Relaxed structures: Sr2ScZrO6

One point defect at a time was put into Sr2ScZrO6: Sr-on-Sc antisite; Zr vacancy. The perfect cell has 40 atoms. Its lattice was held, and the atoms relaxed.

Sr2ScZrO6 (P21/c), relaxed in PBEsol:
{"group": "P2_1/c", "cell": {"a": 5.743, "b": 5.797, "c": 9.954, "beta": 125.14}, "sites": [["O", "4e", 0.1771, 0.216, 0.4613], ["O", "4e", 0.2447, 0.717, 0.4601], ["O", "4e", 0.3245, 0.0203, 0.2502], ["Sc", "2a", 0, 0, 0], ["Sr", "4e", 0.2415, 0.033, 0.7495], ["Zr", "2d", 0.5, 0, 0.5]]}

A neutral Sr-on-Sc antisite in Sr2ScZrO6 (P21/c), 40-atom cell, relaxed in r2SCAN:
40
Lattice="5.7835 5.8236 -0.0005 -5.7835 5.8236 0.0005 -5.7721 0 8.1936" pbc="T T T"
Sc 0.018 0.024 0.001
Zr -2.873 2.911 0.052
O -1.233 1.671 0.239
O -1.634 4.552 0.253
O -1.303 7.47 0.346
O 4.161 4.592 0.372
O -3.533 2.623 1.917
Sr 0.031 3.163 1.961
O -5.333 5.668 2.039
O 0.41 5.784 2.01
Sr -2.837 6.085 1.973
Sr 2.924 5.966 2.108
O -3.242 8.679 2.055
Sr -0.132 8.934 2.078
O -1.103 1.529 3.408
O -1.511 4.644 3.427
O -1.171 7.508 3.879
O -1.677 10.385 3.92
Sr -2.86 2.911 4.129
Zr -5.746 5.837 4.141
Zr 0.014 5.82 4.109
Sc -2.9 8.681 4.104
O -4.601 9.878 4.338
O -4.004 0.92 4.42
O -4.869 4.033 4.433
O -4.013 6.922 4.355
O -0.406 5.857 6.136
O -6.244 6.139 6.122
Sr -5.856 2.683 6.22
Sr -8.688 5.538 6.212
O -2.604 8.748 6.161
O -2.216 3.31 6.314
Sr -2.874 5.758 6.276
Sr -5.627 8.624 6.26
O -9.915 7.153 7.818
O -4.538 4.206 7.865
O -4.171 7.12 7.876
O -4.467 10.071 7.916
Zr -2.904 2.949 8.191
Sc -5.8 5.859 8.165

A neutral Sr-on-Sc antisite in Sr2ScZrO6 (P21/c), 40-atom cell, relaxed in PBEsol:
40
Lattice="5.7427 5.7966 0.0004 -5.7427 5.7966 -0.0004 -5.7301 0 8.1392" pbc="T T T"
Sc -5.72 5.821 0.006
Zr -2.855 2.898 0.058
O -1.211 1.674 0.251
O -1.632 4.542 0.267
O 4.128 4.58 0.38
O -1.284 7.444 0.356
O -3.525 2.593 1.911
Sr 0.028 3.158 1.95
O -5.277 5.634 2.028
O 0.423 5.741 1.995
Sr -2.809 6.072 1.965
O -3.234 8.637 2.04
Sr 2.906 5.944 2.096
Sr -0.136 8.909 2.066
O -1.1 1.527 3.38
O -1.504 4.621 3.397
O -1.164 7.475 3.834
O -1.673 10.341 3.884
Sr -2.841 2.901 4.105
Zr -5.708 5.808 4.11
Zr 0.016 5.792 4.078
Sc -2.881 8.642 4.076
O -3.979 6.887 4.338
O -4.574 9.827 4.324
O -3.963 0.911 4.387
O -4.843 4.003 4.405
O -0.41 5.852 6.099
O -6.217 6.116 6.083
O -2.569 8.706 6.122
Sr -5.813 2.659 6.181
Sr -8.631 5.497 6.164
Sr -2.851 5.73 6.239
Sr -5.581 8.569 6.218
O -2.183 3.312 6.269
O -4.514 4.178 7.799
O -9.832 7.11 7.751
O -4.136 7.082 7.81
O -4.441 10.016 7.85
Zr -2.88 2.936 8.132
Sc -5.758 5.831 8.111

A neutral Zr vacancy in Sr2ScZrO6 (P21/c), 40-atom cell, relaxed in r2SCAN:
{"group": "P-1", "cell": {"a": 8.208, "b": 8.208, "c": 10.023, "alpha": 113.95, "beta": 113.95, "gamma": 90.4}, "sites": [["O", "2i", 0.0075, 0.8003, 0.5307], ["O", "2i", 0.0453, 0.768, 0.036], ["O", "2i", 0.0532, 0.5941, 0.2427], ["O", "2i", 0.1558, 0.1621, 0.2503], ["O", "2i", 0.2323, 0.5145, 0.5351], ["O", "2i", 0.2327, 0.0101, 0.9763], ["O", "2i", 0.268, 0.9783, 0.459], ["O", "2i", 0.2709, 0.4864, 0.0436], ["O", "2i", 0.3576, 0.3247, 0.749], ["O", "2i", 0.3711, 0.8964, 0.7339], ["O", "2i", 0.4431, 0.7201, 0.9619], ["O", "2i", 0.4785, 0.6948, 0.472], ["Sc", "1a", 0, 0, 0], ["Sc", "1e", 0.5, 0.5, 0], ["Sc", "2i", 0.2331, 0.7385, 0.4812], ["Sr", "2i", 0.1251, 0.6654, 0.7543], ["Sr", "2i", 0.1301, 0.1282, 0.7599], ["Sr", "2i", 0.3887, 0.8749, 0.2236], ["Sr", "2i", 0.4114, 0.3341, 0.2336], ["Zr", "1c", 0, 0.5, 0], ["Zr", "2i", 0.2615, 0.2499, 0.5017]]}

A neutral Zr vacancy in Sr2ScZrO6 (P21/c), 40-atom cell, relaxed in PBEsol:
{"group": "P-1", "cell": {"a": 8.16, "b": 8.16, "c": 9.954, "alpha": 113.9, "beta": 113.9, "gamma": 90.54}, "sites": [["O", "2i", 0.0086, 0.8025, 0.5328], ["O", "2i", 0.0471, 0.7697, 0.0394], ["O", "2i", 0.0484, 0.5925, 0.2423], ["O", "2i", 0.1552, 0.1659, 0.2499], ["O", "2i", 0.2319, 0.5148, 0.5362], ["O", "2i", 0.2339, 0.0107, 0.9774], ["O", "2i", 0.2672, 0.9759, 0.4543], ["O", "2i", 0.2724, 0.4873, 0.0466], ["O", "2i", 0.3571, 0.3208, 0.7489], ["O", "2i", 0.3696, 0.8945, 0.734], ["O", "2i", 0.4422, 0.7196, 0.9605], ["O", "2i", 0.4784, 0.6927, 0.4727], ["Sc", "1a", 0, 0, 0], ["Sc", "1e", 0.5, 0.5, 0], ["Sc", "2i", 0.2325, 0.7384, 0.4803], ["Sr", "2i", 0.1251, 0.6673, 0.7538], ["Sr", "2i", 0.1279, 0.1289, 0.7607], ["Sr", "2i", 0.3895, 0.8753, 0.2212], ["Sr", "2i", 0.4131, 0.3343, 0.2347], ["Zr", "1c", 0, 0.5, 0], ["Zr", "2i", 0.2619, 0.2484, 0.5015]]}
